Relaxed structures: TaSe2

Biaxial strain was applied to TaSe2 in the (0001) plane. Positive strain is tensile. The atoms and the rest of the lattice relaxed, so that the only stress is the imposed one.

TaSe2 (P-3m1), relaxed in LDA (GPAW):
{"group": "P-3m1", "cell": {"a": 3.399, "c": 6.087}, "sites": [["Se", "2d", "1/3", "2/3", 0.2718], ["Ta", "1a", 0, 0, 0]]}

TaSe2 (P-3m1), -1% biaxial strain in the (0001) plane, relaxed in PBE+D3(BJ) (VASP):
{"group": "P-3m1", "cell": {"a": 3.406, "c": 6.182}, "sites": [["Se", "2d", "1/3", "2/3", 0.2727], ["Ta", "1a", 0, 0, 0]]}

TaSe2 (P-3m1), -1% biaxial strain in the (0001) plane, relaxed in r2SCAN+rVV10 (VASP):
{"group": "P-3m1", "cell": {"a": 3.458, "c": 6.355}, "sites": [["Se", "2d", "1/3", "2/3", 0.2597], ["Ta", "1a", 0, 0, 0]]}

TaSe2 (P-3m1), -2% biaxial strain in the (0001) plane, relaxed in PBE+D3(BJ) (VASP):
{"group": "P-3m1", "cell": {"a": 3.371, "c": 6.217}, "sites": [["Se", "2d", "1/3", "2/3", 0.2736], ["Ta", "1a", 0, 0, 0]]}

TaSe2 (P-3m1), -2% biaxial strain in the (0001) plane, relaxed in r2SCAN+rVV10 (VASP):
{"group": "P-3m1", "cell": {"a": 3.423, "c": 6.39}, "sites": [["Se", "2d", "1/3", "2/3", 0.2606], ["Ta", "1a", 0, 0, 0]]}

TaSe2 (P-3m1), -3% biaxial strain in the (0001) plane, relaxed in PBE+D3(BJ) (VASP):
{"group": "P-3m1", "cell": {"a": 3.337, "c": 6.249}, "sites": [["Se", "2d", "1/3", "2/3", 0.2746], ["Ta", "1a", 0, 0, 0]]}

TaSe2 (P-3m1), -3% biaxial strain in the (0001) plane, relaxed in LDA (GPAW):
{"group": "P-3m1", "cell": {"a": 3.297, "c": 6.2}, "sites": [["Se", "2d", "1/3", "2/3", 0.274], ["Ta", "1a", 0, 0, 0]]}

TaSe2 (P-3m1), -3% biaxial strain in the (0001) plane, relaxed in r2SCAN+rVV10 (VASP):
{"group": "P-3m1", "cell": {"a": 3.388, "c": 6.431}, "sites": [["Se", "2d", "1/3", "2/3", 0.2615], ["Ta", "1a", 0, 0, 0]]}

TaSe2 (P-3m1), -3% biaxial strain in the (0001) plane, other dimensions held, relaxed in PBE+D3(BJ) (VASP):
{"group": "P-3m1", "cell": {"a": 3.337, "c": 6.148}, "sites": [["Se", "2d", "1/3", "2/3", 0.2783], ["Ta", "1a", 0, 0, 0]]}

TaSe2 (P-3m1), -3% biaxial strain in the (0001) plane, other dimensions held, relaxed in r2SCAN+rVV10 (VASP):
{"group": "P-3m1", "cell": {"a": 3.388, "c": 6.32}, "sites": [["Se", "2d", "1/3", "2/3", 0.2655], ["Ta", "1a", 0, 0, 0]]}
